Relaxed structures: Pt5Ni

In Pt5Ni, every Ni atom was replaced by Ru or Au. Each began in the structure of Pt5Ni, and the atoms and the lattice relaxed within its symmetry.

Pt5Ni (Cmmm), spin-polarized, relaxed in r2SCAN (VASP):
{"group": "Cmmm", "cell": {"a": 3.878, "b": 11.664, "c": 3.895}, "sites": [["Ni", "2a", 0, 0, 0], ["Pt", "2c", 0, 0.5, 0.5], ["Pt", "4i", 0, 0.3399, 0], ["Pt", "4j", 0, 0.1646, 0.5]]}

Pt5Ni (Cmmm), spin-polarized, relaxed in BEEF-vdW (VASP):
{"group": "Cmmm", "cell": {"a": 3.924, "b": 11.815, "c": 3.941}, "sites": [["Ni", "2a", 0, 0, 0], ["Pt", "2c", 0, 0.5, 0.5], ["Pt", "4i", 0, 0.3392, 0], ["Pt", "4j", 0, 0.1644, 0.5]]}

Pt5Ru (Cmmm), relaxed in PBEsol (VASP):
{"group": "Cmmm", "cell": {"a": 3.877, "b": 11.735, "c": 3.884}, "sites": [["Pt", "2c", 0, 0.5, 0.5], ["Pt", "4i", 0, 0.3364, 0], ["Pt", "4j", 0, 0.1637, 0.5], ["Ru", "2a", 0, 0, 0]]}

Pt5Ru (Cmmm), relaxed in BEEF-vdW (VASP):
{"group": "Cmmm", "cell": {"a": 3.949, "b": 11.961, "c": 3.957}, "sites": [["Pt", "2c", 0, 0.5, 0.5], ["Pt", "4i", 0, 0.3368, 0], ["Pt", "4j", 0, 0.1635, 0.5], ["Ru", "2a", 0, 0, 0]]}

Pt5Au (Cmmm), relaxed in BEEF-vdW (VASP):
{"group": "Cmmm", "cell": {"a": 4.053, "b": 12.104, "c": 3.997}, "sites": [["Au", "2a", 0, 0, 0], ["Pt", "2c", 0, 0.5, 0.5], ["Pt", "4i", 0, 0.3335, 0], ["Pt", "4j", 0, 0.1696, 0.5]]}

Pt5Au (Cmmm), held on the lattice of Pt5Ni, relaxed in r2SCAN (VASP):
{"group": "Cmmm", "cell": {"a": 3.876, "b": 11.668, "c": 3.896}, "sites": [["Au", "2a", 0, 0, 0], ["Pt", "2c", 0, 0.5, 0.5], ["Pt", "4i", 0, 0.3335, 0], ["Pt", "4j", 0, 0.1688, 0.5]]}

Pt5Au (Cmmm), held on the lattice of Pt5Ni, relaxed in PBEsol (VASP):
{"group": "Cmmm", "cell": {"a": 3.854, "b": 11.567, "c": 3.858}, "sites": [["Au", "2a", 0, 0, 0], ["Pt", "2c", 0, 0.5, 0.5], ["Pt", "4i", 0, 0.3333, 0], ["Pt", "4j", 0, 0.1686, 0.5]]}

Pt5Au (Cmmm), held on the lattice of Pt5Ni, relaxed in BEEF-vdW (VASP):
{"group": "Cmmm", "cell": {"a": 3.924, "b": 11.815, "c": 3.941}, "sites": [["Au", "2a", 0, 0, 0], ["Pt", "2c", 0, 0.5, 0.5], ["Pt", "4i", 0, 0.3333, 0], ["Pt", "4j", 0, 0.1688, 0.5]]}
